Magnetic moments of Rb6FeSb3 (P21/m)

The starting structure is that of Rb6AlSb3 (P21/m), with Al replaced by Fe.

VASP relaxed the atoms and the lattice in PBE, with PBE PAW potentials (Fe_pv, Rb_sv, Sb), a 520 eV cutoff, Gaussian smearing of 0.1 eV and 3×4×2 k-points along the computed cell's own vectors. The spins are collinear and spin–orbit coupling is left out, so no moment has an orbital part. An atom's moment is the part within a sphere round it, so the atoms' moments needn't add up to the cell's. In a test, such moments on V to Ni lay typically 0.2 to 0.4 μB from measured ordered moments. In a test, a search of spin orders like the one below ended with antiparallel spins for three in four known antiferromagnets, and with parallel ones for seven in eight ferromagnets.

Computing times, on virtual CPUs of a shared Intel Xeon server
Method | k-points | Work | Runs | Total CPU time
PBE (VASP) | 3×4×2 | 1 cell of 20 atoms, relaxed | 5 | 5.5 h
A total includes any relaxation, mostly from another method's geometry, and further runs for band edges, spin states, other properties or references, whose cells and meshes can differ.

The PBE formation energy is against the pure elements, each relaxed by the same method, and has no fitted corrections. In a test on known compounds, such values lay typically 0.05 eV per atom from measured enthalpies, and over 0.18 in one case of ten. It doesn't show whether the crystal is stable against other compounds.

The crystal is monoclinic (P21/m). Its 20-atom cell in JSON:
{"lattice_angstrom": [[10.7942, 0.0, -0.1691], [0.0, 6.2994, 0.0], [-2.5138, 0.0, 12.1949]], "species": ["Fe", "Fe", "Rb", "Rb", "Rb", "Rb", "Rb", "Rb", "Rb", "Rb", "Rb", "Rb", "Rb", "Rb", "Sb", "Sb", "Sb", "Sb", "Sb", "Sb"], "fractional": [[0.3194, 0.25, 0.7278], [0.6806, 0.75, 0.2722], [0.8644, 0.25, 0.3162], [0.1356, 0.75, 0.6838], [0.8659, 0.25, 0.976], [0.1341, 0.75, 0.024], [0.5583, 0.25, 0.4473], [0.4417, 0.75, 0.5527], [0.5428, 0.25, 0.0803], [0.4572, 0.75, 0.9197], [0.2517, 0.25, 0.2213], [0.7483, 0.75, 0.7787], [0.9129, 0.25, 0.6323], [0.0871, 0.75, 0.3677], [0.5605, 0.25, 0.7628], [0.4395, 0.75, 0.2372], [0.2177, 0.25, 0.5217], [0.7823, 0.75, 0.4783], [0.1856, 0.25, 0.8787], [0.8144, 0.75, 0.1213]]}

Spin moments in μB, in the same order of atoms:
PBE: 2.76 2.76 0.00 0.00 0.01 0.01 0.00 0.00 0.00 0.00 0.01 0.01 0.01 0.01 −0.03 −0.03 −0.03 −0.03 0.00 0.00

Net spin moment of the 20-atom cell: PBE gives 6.07 μB
Formation energy: PBE gives −0.248 eV/atom
Volume: PBE gives 41.33 Å³ per atom

In PBE the state given has parallel spins, and no gap or one of under 0.1 eV. Its spins started with sizes of 3 μB on Fe. The crystal was first relaxed from a start with parallel spins, and one other pattern of signs was then tried at that geometry. The first state is the one given. The other had antiparallel spins that cancel, and lay 25 meV per atom of Fe above it. An order that wasn't tried may lie lower. The relaxation kept the symmetry of the atoms and their starting spins. Any distortions of under 0.02 Å were then averaged out.